Monoclinic In3CdBi from first principles

This crystal was derived from In3SnBi (P21/m) by replacing Sn by Cd.

How was it computed?
PBEsol: plane-wave DFT, gave the structure
HSE06: hybrid DFT, relaxed for itself

Computing times, on virtual CPUs of a shared AMD EPYC server
Method | k-points | One run
PBEsol | 7×6×3 | 58 s on 1 CPU
HSE06 | 7×6×3 | 2.5 min on 8 CPUs
One run is the wall time to compute the 10-atom cell from scratch, at fixed geometry with those k-points, plus any analysis of its bands, orbitals and charges, which differs between methods.

PBEsol: This metal's phonons change too much with the k-mesh or smearing to give. HSE06 tends to make a metal's bands too wide and its moments too large, so a GGA is often nearer to measurement. The density of states is a broadened average over interpolated bands, and can be 20% or more from the value at the Fermi level itself.

Where are the atoms?
The crystal is monoclinic (P21/m). Its primitive cell in fractional coordinates:
a, b, c = 4.689, 4.993, 11.389 Å; α, β, γ = 90°, 102.44°, 90°
In 0.0542 0.25 0.1094
In 0.9458 0.75 0.8906
In 0.6585 0.25 0.316
In 0.3415 0.75 0.684
In 0.847 0.25 0.6845
In 0.153 0.75 0.3155
Cd 0.2515 0.25 0.4978
Cd 0.7485 0.75 0.5022
Bi 0.4555 0.25 0.8934
Bi 0.5445 0.75 0.1066

What is known of its stability?
At 0 K, PBEsol finds no imaginary vibration at the zone centre. The machine-learned potential MACE-MPA-0 relaxes the crystal into a higher symmetry, or very nearly so. In PBEsol it is unstable against its elements.

What does the calculation predict?
Property | Method and value
Formation energy (eV/atom) | PBEsol gives 0.026, HSE06 gives 0.032
Volume per atom (Å³) | PBEsol gives 26.03, HSE06 gives 27.21
Density of states at E_F (states/eV per atom) | PBEsol gives 0.44, HSE06 gives 0.40

It has no band gap in PBEsol, and the states at the Fermi level are mainly In p and Bi p. It has none in HSE06 either. With 9×8×4 k-points in place of 7×6×3, PBEsol gives a density of states at E_F of 0.48 states/eV per atom. r2SCAN in a DFT program has no result, as its relaxation didn't settle in 14 steps.